Crystal record: In2PbBr2I2 (C2/m)

In2PbBr2I2 was modelled from In2SnBr2I2 (C2/m) by replacing Sn by Pb.

How was it computed?
Structure relaxed by PBEsol in a DFT program. Also run on that structure: the hybrid HSE06. Relaxed separately: the machine-learned potential SevenNet-l3i5.

Computing times, on virtual CPUs of a shared Intel Xeon server
Method | k-points | One run
PBEsol | 6×3×6 | 3.3 min on 1 CPU
r2SCAN | 6×3×6 | 2.2 min on 1 CPU
HSE06 | 3×2×3 | 2.8 min on 1 CPU
DD-RSH-CAM | 3×2×3 | 4.1 min on 1 CPU
SevenNet-l3i5 | n/a | under 1 s on 1 CPU
One run is the wall time to compute the 7-atom cell from scratch, at fixed geometry with those k-points, plus any analysis of its bands, orbitals and charges, which differs between methods. One run of DD-RSH-CAM leaves out the run for its permittivity.

Spin-orbit coupling is left out of the properties listed below, though the crystal holds I and Pb. The formation energy's elemental references include the Br2 molecule and the I2 molecule.

Where are the atoms?
data_In2PbBr2I2
_symmetry_space_group_name_H-M 'C2/m'
_symmetry_Int_Tables_number 12
_cell_length_a 15.51
_cell_length_b 4.377
_cell_length_c 8.198
_cell_angle_alpha 90
_cell_angle_beta 112.53
_cell_angle_gamma 90
loop_
_atom_site_label
_atom_site_fract_x
_atom_site_fract_y
_atom_site_fract_z
Br1 0.4793 0 0.2371
In1 0.1224 0 0.5506
Pb1 0 0 0
I1 0.216 0 0.249

Pb has 4 Br at 3.02 and 2 I at 3.19 Å.

What does the calculation predict?
Band gap (eV): PBEsol gives 1.22, HSE06 gives 1.80
Formation energy (eV/atom): PBEsol gives −0.746, SevenNet-l3i5 gives −0.759
Volume per atom (Å³): PBEsol gives 36.71, SevenNet-l3i5 gives 41.52
Mean static permittivity: PBEsol gives 25.7
Bulk modulus (GPa): PBEsol gives 17, SevenNet-l3i5 gives 10
Harmonic-mean electron mass (m_e): PBEsol gives 0.437

In PBEsol the gap is indirect; the valence edge is mainly I p and In s; the conduction edge is mainly Pb p and In p.

What is known of its stability?
At 0 K, PBEsol finds no imaginary vibration at the zone centre, though r2SCAN in a DFT program finds a vibration that is very soft or unstable.